Crystal record: Cu2Au3Sb (Cmmm)

Cu2Au3Sb was modelled from Cu2In3Sn (Cmmm; itself made from In by substitution) by replacing In by Au, then replacing Sn by Sb.

We optimised the atoms and lattice with plane-wave PBEsol, keeping the symmetry. For comparison we relaxed it with the hybrid HSE06, the machine-learned potential PET-MAD-S 1.6 and r2SCAN.

Computing times, on virtual CPUs of a shared AMD EPYC server
Method | k-points | One run
PBEsol | 9×9×9 | 54 s on 1 CPU
r2SCAN | 9×9×9 | 36 s on 1 CPU
HSE12s | 7×7×7 | 44 s on 6 CPUs
HSE06 | 7×7×7 | 44 s on 6 CPUs
PET-MAD-S 1.6 | n/a | under 1 s on 1 CPU
One run is the wall time to compute the 6-atom cell from scratch, at fixed geometry with those k-points, plus any analysis of its bands, orbitals and charges, which differs between methods.

A machine-learned potential finds that this structure, once disturbed, distorts and gains at least 16 meV per atom. HSE06 tends to make a metal's bands too wide and its moments too large, so a GGA is often nearer to measurement. The density of states is a broadened average over interpolated bands, and can be 20% or more from the value at the Fermi level itself.

The crystal is orthorhombic (Cmmm). Its primitive cell in POSCAR format:
Cu2Au3Sb
1.0
2.066 -6.1404 0
2.066 6.1404 0
0 0 3.8799
Cu Au Sb
2 3 1
Direct
0.3271 0.6729 0.5
0.6729 0.3271 0.5
0.8244 0.1756 0
0.5 0.5 0
0.1756 0.8244 0
0 0 0.5

Property | PBEsol | HSE06 | PET-MAD-S 1.6 | r2SCAN
Formation energy (eV/atom) | 0.054 | 0.013 | 0.093 | 0.085
Volume per atom (Å³) | 16.41 | 16.97 | 16.93 | 16.86
Bulk modulus (GPa) | 136 | 115 | n/a | n/a
Density of states at E_F (states/eV per atom) | 0.31 | 0.23 | n/a | 0.30
Shear modulus (GPa) | 13 | 21 | n/a | n/a
Debye temperature from elasticity (K) | 126 | 162 | n/a | n/a
Highest phonon at Γ (cm⁻¹) | 152 | n/a | 141 | 142

It has no band gap in PBEsol. It has none in HSE12s or HSE06 either.

At 0 K, PBEsol finds no imaginary vibration at the zone centre, though r2SCAN finds almost no stiffness against one strain. In PBEsol it is unstable against its elements.